Relaxed structures: InGaAlSb3

Films of InGaAlSb3 with (100) faces were cut to different thicknesses. Each has the bulk's composition, and bare surfaces. Indices refer to the conventional cell of the ordered crystal (Imm2). On the tetragonal axes of the simpler crystal in which Al and Ga aren't told apart, (100) is of the type {100}. The in-plane lattice was held at the bulk's, and all atoms relaxed.

The (100) surface of InGaAlSb3 (Imm2), 6.6 Å film, relaxed in PBEsol (VASP):
18
Lattice="4.4366 0 0 0 18.7802 0 0 0 17.4301" pbc="T T F"
Sb 0 1.327 6.248
Sb 0 14.19 6.159
Sb 0 7.817 6.289
In 2.218 2.868 6.92
Ga 2.218 9.103 7.007
Al 2.218 15.451 6.959
Ga 0 0.256 8.715
Sb 2.218 5.052 8.715
Al 0 6.62 8.715
Sb 2.218 11.132 8.715
In 0 12.904 8.715
Sb 2.218 17.461 8.715
Ga 2.218 9.103 10.423
In 2.218 2.868 10.51
Al 2.218 15.451 10.471
Sb 0 7.817 11.141
Sb 0 1.327 11.182
Sb 0 14.19 11.272
